Crystal record: W6Nb3Mo3Pt4 (Fmm2)

This crystal was derived from W3Mo3Pt2 (P-4m2; itself made from Mo3Pt by substitution) by replacing 50% of the Mo by Nb in an ordered pattern.

We optimised the atoms and lattice with plane-wave PBEsol in Quantum ESPRESSO, keeping the symmetry. We then ran TASK (VASP) on the result. For comparison we relaxed it with the machine-learned potential PET-OMAD-S.

Computing times, on virtual CPUs of a shared Intel Xeon server
Method | k-points | One run
PBEsol (Quantum ESPRESSO) | 6×6×6 | 13 min on 16 CPUs
r2SCAN (VASP) | 6×6×6 | not given
TASK (VASP) | 6×6×6 | not given
PET-OMAD-S | n/a | under 1 s on 1 CPU
One run is the wall time to compute the 16-atom cell from scratch, at fixed geometry with those k-points, plus any analysis of its bands, orbitals and charges, which differs between methods.

TASK is a meta-GGA for band gaps, whose exchange depends strongly on the kinetic energy density, with LDA correlation. The density of states is a broadened average over interpolated bands, and can be 20% or more from the value at the Fermi level itself.

Orthorhombic, Fmm2 (No. 42), with a = 7.976 Å, b = 8.059 Å, c = 15.566 Å
Nb 8b (1/4, 1/4, 0.3756), 4a (0, 0, 0.6244)
Mo 8d (0.243, 0, 0.0025), 4a (0, 0, 0.1248)
W 8d (0.243, 0, 0.2477), 4a (0, 0, 0.3759), 4a (0, 0, 0.8740), 8b (1/4, 1/4, 0.1248)
Pt 8c (0, 0.252, 0.2493), 8c (0, 0.252, 0.0008)

At 0 K, PET-OMAD-S finds a vibration that is very soft or unstable.

Formation energy (eV/atom): PBEsol gives −0.094, PET-OMAD-S gives −0.083
Volume per atom (Å³): PBEsol gives 15.64, PET-OMAD-S gives 15.70
Bulk modulus (GPa): PET-OMAD-S gives 261
Density of states within 0.4 eV of E_F (states/eV per atom): PBEsol gives 0.92, TASK gives 0.83

It has no band gap in PBEsol.